Relaxed structures: Sc2InAlN4

In Sc2InAlN4, every Al atom was replaced by Ga or Y. Each began in the structure of Sc2InAlN4, and the atoms and the lattice relaxed within its symmetry.

Sc2InAlN4 (R-3m), relaxed in LDA (Quantum ESPRESSO):
{"group": "R-3m", "cell": {"a": 3.116, "c": 30.041}, "sites": [["Al", "3a", 0, 0, 0], ["In", "3b", 0, 0, 0.5], ["N", "6c", 0, 0, 0.121], ["N", "6c", 0, 0, 0.3704], ["Sc", "6c", 0, 0, 0.2537]]}

Sc2InYN4 (R-3m), relaxed in LDA (Quantum ESPRESSO):
{"group": "R-3m", "cell": {"a": 3.248, "c": 31.391}, "sites": [["In", "3b", 0, 0, 0.5], ["N", "6c", 0, 0, 0.124], ["N", "6c", 0, 0, 0.3787], ["Sc", "6c", 0, 0, 0.2476], ["Y", "3a", 0, 0, 0]]}
